Orthorhombic BaEuSi4 from first principles

The starting structure is that of BaGe2 (Pnma), with the Ba on one of its sites replaced by Eu, and Ge replaced by Si.

VASP relaxed the atoms and the lattice in PBE+U, with PBE PAW potentials (Si, Ba_sv_GW, Eu), a 520 eV cutoff, Gaussian smearing of 0.1 eV, U = 6 eV on Eu f and 3×4×3 k-points along the computed cell's own vectors. The spins are collinear and spin–orbit coupling is left out, so no moment has an orbital part. An atom's moment is the part within a sphere round it, so the atoms' moments needn't add up to the cell's. In a test, a search of spin orders like the one below ended with antiparallel spins for three in four known antiferromagnets, and with parallel ones for seven in eight ferromagnets.

Computing times, on virtual CPUs of a shared Intel Xeon server
Method | k-points | Work | Runs | Total CPU time
PBE+U (VASP) | 3×4×3 | 1 cell of 24 atoms, relaxed | 4 | 11 h
A total includes any relaxation, mostly from another method's geometry, and further runs for band edges, spin states, other properties or references, whose cells and meshes can differ.

The PBE+U formation energy is against the pure elements, each relaxed by the same method, and has no fitted corrections. In a test on known compounds, such values lay typically 0.05 eV per atom from measured enthalpies, and over 0.18 in one case of ten. It doesn't show whether the crystal is stable against other compounds.

The crystal is orthorhombic (Pnma). Its 24-atom cell in POSCAR format:
BaEuSi4
1.0
8.6776 0 0
0 6.5865 0
0 0 11.2464
Si Ba Eu
16 4 4
Direct
0.7978 0.567 0.1454
0.2022 0.067 0.8546
0.2978 0.933 0.3546
0.7022 0.433 0.6454
0.2022 0.433 0.8546
0.7978 0.933 0.1454
0.7022 0.067 0.6454
0.2978 0.567 0.3546
0.069 0.75 0.4158
0.931 0.25 0.5842
0.569 0.75 0.0842
0.431 0.25 0.9158
0.2996 0.75 0.5395
0.7004 0.25 0.4605
0.7996 0.75 0.9605
0.2004 0.25 0.0395
0.8408 0.25 0.9055
0.1592 0.75 0.0945
0.3408 0.25 0.5945
0.6592 0.75 0.4055
0.0107 0.25 0.3019
0.9893 0.75 0.6981
0.5107 0.25 0.1981
0.4893 0.75 0.8019

Spin moments in μB, in the same order of atoms:
PBE+U: −0.01 −0.01 −0.01 −0.01 −0.01 −0.01 −0.01 −0.01 −0.01 −0.01 −0.01 −0.01 −0.01 −0.01 −0.01 −0.01 0.00 0.00 0.00 0.00 6.73 6.73 6.73 6.73

Net spin moment of the 24-atom cell: PBE+U gives 28.00 μB
Formation energy: PBE+U gives −0.369 eV/atom
Volume: PBE+U gives 26.78 Å³ per atom

In PBE+U the state given has parallel spins, and a gap at the computed k-points. Its spins started with sizes of 7 μB on Eu. The crystal was first relaxed from a start with parallel spins, and two other patterns of signs were then tried at that geometry. The first state is the one given. The nearest other had antiparallel spins that cancel, and lay within 1 meV per atom of Eu of it, above or below. So small a difference leaves the true order open. The relaxation kept the symmetry of the atoms and their starting spins. Any distortions of under 0.02 Å were then averaged out.